Relaxed structures: Co3S4

The amount of Se in Co3S4 was varied, by putting it in place of one S atom in cells of 28 and 14 atoms. In each cell the atoms and the lattice relaxed.

Co3S4 (Fd-3m), relaxed in PBE (Quantum ESPRESSO):
{"group": "Fd-3m", "origin": 2, "cell": {"a": 9.293}, "sites": [["Co", "8a", 0.125, 0.125, 0.125], ["Co", "16d", 0, 0, 0.5], ["S", "32e", 0.0072, 0.0072, 0.7428]]}

Co3S4 (Fd-3m), relaxed in r2SCAN (GPAW):
{"group": "Fd-3m", "origin": 2, "cell": {"a": 9.275}, "sites": [["Co", "8a", 0.125, 0.125, 0.125], ["Co", "16d", 0, 0, 0.5], ["S", "32e", 0.0073, 0.0073, 0.7427]]}

Co3S4 (Fd-3m), relaxed in LDA (CP2K):
{"group": "Fd-3m", "origin": 2, "cell": {"a": 9.091}, "sites": [["Co", "8a", 0.125, 0.125, 0.125], ["Co", "16d", 0, 0, 0.5], ["S", "32e", 0.0068, 0.0068, 0.7432]]}

Se substituting for S in Co3S4 (Fd-3m), 6.25% Se, relaxed in PBE (Quantum ESPRESSO):
28
Lattice="4.6472 -4.6472 0 4.6554 4.6554 0.0066 0.0066 0.0066 9.365" pbc="T T T"
S 3.552 -3.542 1.088
S 1.106 -1.095 1.088
Co 3.511 3.511 1.083
Co 1.158 1.158 1.161
S 5.878 -1.214 1.256
S 3.433 1.231 1.256
Co 6.958 2.311 2.33
S 1.255 1.255 3.432
Co 5.72 -1.123 3.531
Co 3.525 1.073 3.531
Se 3.453 3.453 3.454
S 3.5 -1.147 3.585
S 5.761 1.114 3.609
Co 0.081 0.081 4.758
Co 3.501 -1.146 5.833
S 5.748 -1.082 5.784
S 3.565 1.101 5.784
Co 5.816 1.169 5.856
S 3.429 -3.401 5.958
S 1.246 -1.219 5.958
Co 2.321 2.321 7.004
S 3.425 -1.222 8.117
S 5.884 1.237 8.125
Co 8.155 1.151 8.217
S 3.546 3.546 8.229
Co 5.798 3.508 8.217
S 1.11 1.11 8.276
Co 4.652 0.005 9.359

Se substituting for S in Co3S4 (Fd-3m), 6.25% Se, relaxed in LDA (CP2K):
28
Lattice="4.5478 -4.5478 0 4.5624 4.5624 0.0114 0.0115 0.0115 9.1382" pbc="T T T"
Co 3.463 3.463 1.036
S 3.474 -3.455 1.078
S 1.092 -1.074 1.078
Co 1.123 1.123 1.124
S 5.758 -1.184 1.22
S 3.364 1.211 1.22
Co 6.815 2.267 2.279
S 1.234 1.234 3.358
Se 3.384 3.384 3.379
S 3.42 -1.128 3.48
Co 5.58 -1.078 3.466
Co 3.47 1.032 3.466
S 5.651 1.103 3.514
Co 0.081 0.081 4.64
Co 3.448 -1.099 5.67
S 5.639 -1.055 5.662
S 3.493 1.091 5.662
Co 5.689 1.141 5.708
S 3.36 -3.322 5.807
S 1.226 -1.188 5.807
Co 2.275 2.275 6.838
S 3.354 -1.194 7.926
S 5.768 1.22 7.942
Co 8.006 1.115 8.04
S 3.47 3.47 8.013
Co 5.663 3.459 8.04
S 1.097 1.097 8.066
Co 4.558 0.01 9.133

Se substituting for S in Co3S4 (Fd-3m), 12.5% Se, relaxed in PBE (Quantum ESPRESSO):
14
Lattice="0.0178 4.6849 4.6849 4.6849 0.0178 4.6849 4.6849 4.6849 0.0178" pbc="T T T"
Co 3.541 3.541 1.075
Co 1.17 1.17 1.17
Co 3.541 1.075 3.541
Co 1.075 3.541 3.541
Se 3.471 3.471 3.471
S 5.953 5.953 3.466
Co 4.764 4.764 4.764
S 8.287 5.804 5.804
S 5.804 8.287 5.804
S 5.953 3.466 5.953
S 3.466 5.953 5.953
Co 7.006 7.006 7.006
S 8.222 8.222 8.222
S 5.804 5.804 8.287

Se substituting for S in Co3S4 (Fd-3m), 12.5% Se, relaxed in r2SCAN (GPAW):
14
Lattice="0 4.6689 4.6689 4.6689 0 4.6689 4.6689 4.6689 0" pbc="T T T"
Co 3.509 3.509 1.098
Co 1.168 1.168 1.168
S 5.922 5.922 3.431
Co 3.509 1.098 3.509
Co 1.098 3.509 3.509
Se 3.459 3.459 3.459
Co 4.744 4.744 4.744
S 8.248 5.759 5.759
S 5.759 8.248 5.759
S 5.922 3.431 5.922
S 3.431 5.922 5.922
Co 6.973 6.973 6.973
S 5.759 5.759 8.248
S 8.198 8.198 8.198

Se substituting for S in Co3S4 (Fd-3m), 12.5% Se, relaxed in LDA (CP2K):
14
Lattice="0.0228 4.586 4.586 4.586 0.0228 4.586 4.586 4.586 0.0228" pbc="T T T"
Co 3.481 3.481 1.035
Co 1.14 1.14 1.14
Se 3.4 3.4 3.4
S 5.829 5.829 3.403
Co 3.481 1.035 3.481
Co 1.035 3.481 3.481
Co 4.664 4.664 4.664
S 8.11 5.695 5.695
S 5.695 8.11 5.695
S 5.829 3.403 5.829
S 3.403 5.829 5.829
Co 6.86 6.86 6.86
S 8.042 8.042 8.042
S 5.695 5.695 8.11
